Relaxed structures: Mg4IrPdIn2

One point defect at a time was put into Mg4IrPdIn2: Mg vacancy (next to 3 In, 1 Ir, 4 Mg and 3 Pd); Ir vacancy. The perfect cell has 32 atoms. Its lattice was held, and the atoms relaxed.

A neutral Mg vacancy (next to 3 In, 1 Ir, 4 Mg and 3 Pd) in Mg4IrPdIn2 (P-6m2), 32-atom cell, relaxed in r2SCAN:
{"group": "P3m1", "cell": {"a": 9.266, "c": 8.393}, "sites": [["In", "1a", 0, 0, 0.047], ["In", "1a", 0, 0, 0.5738], ["In", "3d", 0.0015, 0.5008, 0.984], ["In", "3d", 0.5004, 0.0007, 0.4552], ["Ir", "1c", "2/3", "1/3", 0.9635], ["Ir", "3d", 0.1672, 0.3344, 0.997], ["Mg", "1b", "1/3", "2/3", 0.1893], ["Mg", "1b", "1/3", "2/3", 0.848], ["Mg", "1c", "2/3", "1/3", 0.6425], ["Mg", "3d", 0.1446, 0.2892, 0.3151], ["Mg", "3d", 0.1775, 0.355, 0.6724], ["Mg", "3d", 0.3158, 0.1579, 0.8431], ["Mg", "3d", 0.414, 0.207, 0.1921], ["Pd", "1b", "1/3", "2/3", 0.5183], ["Pd", "3d", 0.3253, 0.1627, 0.5057]]}

A neutral Mg vacancy (next to 3 In, 1 Ir, 4 Mg and 3 Pd) in Mg4IrPdIn2 (P-6m2), 32-atom cell, relaxed in PBEsol:
{"group": "P3m1", "cell": {"a": 9.227, "c": 8.367}, "sites": [["In", "1b", "1/3", "2/3", 0.0451], ["In", "1b", "1/3", "2/3", 0.5792], ["In", "3d", 0.3327, 0.1663, 0.4558], ["In", "3d", 0.3348, 0.1674, 0.9825], ["Ir", "1a", 0, 0, 0.9626], ["Ir", "3d", 0.5006, 0.0013, 0.9977], ["Mg", "1a", 0, 0, 0.6406], ["Mg", "1c", "2/3", "1/3", 0.1904], ["Mg", "1c", "2/3", "1/3", 0.848], ["Mg", "3d", 0.0482, 0.5241, 0.3155], ["Mg", "3d", 0.1255, 0.251, 0.1928], ["Mg", "3d", 0.1751, 0.3502, 0.8418], ["Mg", "3d", 0.5112, 0.0224, 0.6724], ["Pd", "1c", "2/3", "1/3", 0.5185], ["Pd", "3d", 0.1711, 0.3421, 0.5054]]}

A neutral Ir vacancy in Mg4IrPdIn2 (P-6m2), 32-atom cell, relaxed in r2SCAN:
{"group": "P-6m2", "cell": {"a": 9.266, "c": 8.393}, "sites": [["In", "1c", "1/3", "2/3", 0], ["In", "1d", "1/3", "2/3", 0.5], ["In", "3j", 0.3226, 0.1613, 0], ["In", "3k", 0.3315, 0.1658, 0.5], ["Ir", "3j", 0.5006, 0.0012, 0], ["Mg", "2g", 0, 0, 0.318], ["Mg", "2i", "2/3", "1/3", 0.1646], ["Mg", "6n", 0.1765, 0.353, 0.1731], ["Mg", "6n", 0.5043, 0.0087, 0.3245], ["Pd", "1f", "2/3", "1/3", 0.5], ["Pd", "3k", 0.1658, 0.3316, 0.5]]}

A neutral Ir vacancy in Mg4IrPdIn2 (P-6m2), 32-atom cell, relaxed in PBEsol:
{"group": "P-6m2", "cell": {"a": 9.227, "c": 8.367}, "sites": [["In", "1a", 0, 0, 0], ["In", "1b", 0, 0, 0.5], ["In", "3j", 0.5062, 0.0124, 0], ["In", "3k", 0.501, 0.0019, 0.5], ["Ir", "3j", 0.1674, 0.3349, 0], ["Mg", "2h", "1/3", "2/3", 0.1651], ["Mg", "2i", "2/3", "1/3", 0.3169], ["Mg", "6n", 0.171, 0.3419, 0.3246], ["Mg", "6n", 0.3136, 0.1568, 0.1739], ["Pd", "1d", "1/3", "2/3", 0.5], ["Pd", "3k", 0.3351, 0.1675, 0.5]]}
